Tetragonal Cs2CuAlBr6 from first principles

The starting structure is that of CsPbBr3 (Pm-3m), with Pb replaced by equal parts of Cu and Al in one ordered arrangement.

How was it computed?
The geometry is from PBE (VASP, 500 eV cutoff) under symmetry constraints. Values from the machine-learned potential PET-OMAD-S follow a separate relaxation.

Computing times, on virtual CPUs of a shared server
Method | k-points | One run
PBE (VASP) | 6×6×3 | 4.7 min on 1 CPU
PET-OMAD-S | n/a | under 1 s on 1 CPU
One run is the wall time to compute the 10-atom cell from scratch, at fixed geometry with those k-points, plus any analysis of its bands, orbitals and charges, which differs between methods.

A machine-learned potential finds that this structure, once disturbed, distorts and gains at least 134 meV per atom. The density of states is a broadened average over interpolated bands, and can be 20% or more from the value at the Fermi level itself. The formation energy's elemental references include the Br2 molecule.

Where are the atoms?
Tetragonal, P4/mmm (No. 123), with a = 5.285 Å, c = 11.450 Å
Al 1d (1/2, 1/2, 1/2)
Cu 1c (1/2, 1/2, 0)
Br 2f (0, 1/2, 0), 2h (1/2, 1/2, 0.2870), 2e (0, 1/2, 1/2)
Cs 2g (0, 0, 0.2294)

What is known of its stability?
At 0 K, PET-OMAD-S finds it unstable, with imaginary vibration at the zone centre (down to 102i cm⁻¹).

What does the calculation predict?
Property | PBE | PET-OMAD-S
Formation energy (eV/atom) | −1.236 | −1.284
Volume per atom (Å³) | 31.98 | 28.79
Bulk modulus (GPa) | n/a | 25
Density of states at E_F (states/eV per atom) | 0.12 | n/a

It has no band gap in PBE, and the states at the Fermi level are mainly Cu d and Br p.